Relaxed structures: CuAgTlAlS4

In CuAgTlAlS4, every Cu atom was replaced by Li, Na or K. Each began in the structure of CuAgTlAlS4, and the atoms and the lattice relaxed within its symmetry.

CuAgTlAlS4 (I-4), relaxed in HSE06 (VASP):
{"group": "I-4", "cell": {"a": 5.68, "c": 10.817}, "sites": [["Ag", "2d", 0, 0.5, 0.75], ["Al", "2c", 0, 0.5, 0.25], ["Cu", "2b", 0, 0, 0.5], ["S", "8g", 0.2119, 0.2565, 0.3725], ["Tl", "2a", 0, 0, 0]]}

LiAgTlAlS4 (I-4), relaxed in PBEsol (VASP):
{"group": "I-4", "cell": {"a": 5.648, "c": 11.006}, "sites": [["Ag", "2d", 0, 0.5, 0.75], ["Al", "2c", 0, 0.5, 0.25], ["Li", "2b", 0, 0, 0.5], ["S", "8g", 0.2206, 0.2576, 0.3682], ["Tl", "2a", 0, 0, 0]]}

LiAgTlAlS4 (I-4), relaxed in r2SCAN (VASP):
{"group": "I-4", "cell": {"a": 5.724, "c": 10.944}, "sites": [["Ag", "2d", 0, 0.5, 0.75], ["Al", "2c", 0, 0.5, 0.25], ["Li", "2b", 0, 0, 0.5], ["S", "8g", 0.218, 0.2624, 0.3688], ["Tl", "2a", 0, 0, 0]]}

NaAgTlAlS4 (I-4), relaxed in PBEsol (VASP):
{"group": "I-4", "cell": {"a": 5.862, "c": 11.126}, "sites": [["Ag", "2d", 0, 0.5, 0.75], ["Al", "2c", 0, 0.5, 0.25], ["Na", "2b", 0, 0, 0.5], ["S", "8g", 0.221, 0.7407, 0.1411], ["Tl", "2a", 0, 0, 0]]}

NaAgTlAlS4 (I-4), relaxed in r2SCAN (VASP):
{"group": "I-4", "cell": {"a": 5.943, "c": 11.011}, "sites": [["Ag", "2d", 0, 0.5, 0.75], ["Al", "2c", 0, 0.5, 0.25], ["Na", "2b", 0, 0, 0.5], ["S", "8g", 0.2171, 0.7364, 0.1398], ["Tl", "2a", 0, 0, 0]]}

KAgTlAlS4 (I-4), relaxed in PBEsol (VASP):
{"group": "I-4", "cell": {"a": 6.143, "c": 10.865}, "sites": [["Ag", "2d", 0, 0.5, 0.75], ["Al", "2c", 0, 0.5, 0.25], ["K", "2b", 0, 0, 0.5], ["S", "8g", 0.2001, 0.7587, 0.1521], ["Tl", "2a", 0, 0, 0]]}

KAgTlAlS4 (I-4), relaxed in r2SCAN (VASP):
{"group": "I-4", "cell": {"a": 6.301, "c": 10.527}, "sites": [["Ag", "2d", 0, 0.5, 0.75], ["Al", "2c", 0, 0.5, 0.25], ["K", "2b", 0, 0, 0.5], ["S", "8g", 0.1944, 0.7553, 0.1521], ["Tl", "2a", 0, 0, 0]]}

NaAgTlAlS4 (I-4), held on the lattice of CuAgTlAlS4, relaxed in HSE06 (VASP):
{"group": "I-4", "cell": {"a": 5.68, "c": 10.819}, "sites": [["Ag", "2d", 0, 0.5, 0.75], ["Al", "2c", 0, 0.5, 0.25], ["Na", "2b", 0, 0, 0.5], ["S", "8g", 0.2236, 0.735, 0.1375], ["Tl", "2a", 0, 0, 0]]}

NaAgTlAlS4 (I-4), held on the lattice of CuAgTlAlS4, relaxed in PBEsol (VASP):
{"group": "I-4", "cell": {"a": 5.61, "c": 10.774}, "sites": [["Ag", "2d", 0, 0.5, 0.75], ["Al", "2c", 0, 0.5, 0.25], ["Na", "2b", 0, 0, 0.5], ["S", "8g", 0.2297, 0.7368, 0.1389], ["Tl", "2a", 0, 0, 0]]}

NaAgTlAlS4 (I-4), held on the lattice of CuAgTlAlS4, relaxed in r2SCAN (VASP):
{"group": "I-4", "cell": {"a": 5.682, "c": 10.745}, "sites": [["Ag", "2d", 0, 0.5, 0.75], ["Al", "2c", 0, 0.5, 0.25], ["Na", "2b", 0, 0, 0.5], ["S", "8g", 0.2262, 0.7338, 0.1381], ["Tl", "2a", 0, 0, 0]]}
